Relaxed structures: MgZnO2

Superlattices of MgZnO2 and MgCuO2 were built with (0001) interfaces. Each has n planes of Zn and then n of Cu, and n was varied. Each stands free: its atoms and lattice relaxed, so the two kinds of layer share one in-plane lattice. The two pure crystals are given unstrained, in the same structure.

Mg2ZnCuO4 (P-6m2), 2 + 2 superlattice, spin-polarized, relaxed in PBEsol (VASP):
{"group": "P-6m2", "cell": {"a": 3.487, "c": 16.719}, "sites": [["Cu", "2i", "2/3", "1/3", 0.1218], ["Mg", "1c", "1/3", "2/3", 0], ["Mg", "1d", "1/3", "2/3", 0.5], ["Mg", "2h", "1/3", "2/3", 0.2441], ["O", "1e", "2/3", "1/3", 0], ["O", "1f", "2/3", "1/3", 0.5], ["O", "2h", "1/3", "2/3", 0.1213], ["O", "2h", "1/3", "2/3", 0.3725], ["O", "2i", "2/3", "1/3", 0.2454], ["Zn", "2i", "2/3", "1/3", 0.3724]]}
